Computed properties of Zn7STe6 (R-3m)

This crystal was modelled from Pb7STe6 (R-3m; itself made from PbTe by substitution) by replacing Pb by Zn.

How was it computed?
Structure relaxed by r2SCAN in the program VASP. Relaxed separately: PBEsol (VASP) and the machine-learned potential PET-OMAD-S.

Computing times, on virtual CPUs of a shared AMD EPYC server
Method | k-points | One run
r2SCAN (VASP) | 10×10×10 | 23 min on 16 CPUs
PBEsol (VASP) | 10×10×10 | 5 min on 16 CPUs
PET-OMAD-S | n/a | under 1 s on 1 CPU
One run is the wall time to compute the 14-atom cell from scratch, at fixed geometry with those k-points, plus any analysis of its bands, orbitals and charges, which differs between methods.

A machine-learned potential finds that this structure, once disturbed, distorts and gains at least 143 meV per atom. The formation energy's elemental references include the S8 molecule. The density of states is a broadened average over interpolated bands, and can be 20% or more from the value at the Fermi level itself.

Where are the atoms?
The crystal is trigonal (R-3m). Its primitive cell in POSCAR format:
Zn7STe6
1.0
1.9845 3.4373 0
-1.9845 3.4373 0
0 -2.2915 23.0448
S Te Zn
1 6 7
Direct
0.5 0.5 0.5
0.6422 0.6422 0.9267
0.9267 0.9267 0.7801
0.2112 0.2112 0.6337
0.7888 0.7888 0.3663
0.0733 0.0733 0.2199
0.3578 0.3578 0.0733
0.2843 0.2843 0.8528
0.5685 0.5685 0.7054
0.853 0.853 0.5589
0.147 0.147 0.4411
0.4315 0.4315 0.2946
0.7157 0.7157 0.1472
0 0 0

What does the calculation predict?
Property | Method and value
Formation energy (eV/atom) | r2SCAN gives −0.257, PBEsol gives −0.188, PET-OMAD-S gives −0.201
Volume per atom (Å³) | r2SCAN gives 22.46, PBEsol gives 21.68, PET-OMAD-S gives 21.62
Bulk modulus (GPa) | PET-OMAD-S gives 64
Density of states within 0.4 eV of E_F (states/eV per atom) | r2SCAN gives 0.37, PBEsol gives 0.41

It has no band gap in r2SCAN, and the states at the Fermi level are mainly Te p.

What is known of its stability?
At 0 K, PET-OMAD-S finds it unstable, with imaginary vibration at the zone centre (down to 96i cm⁻¹).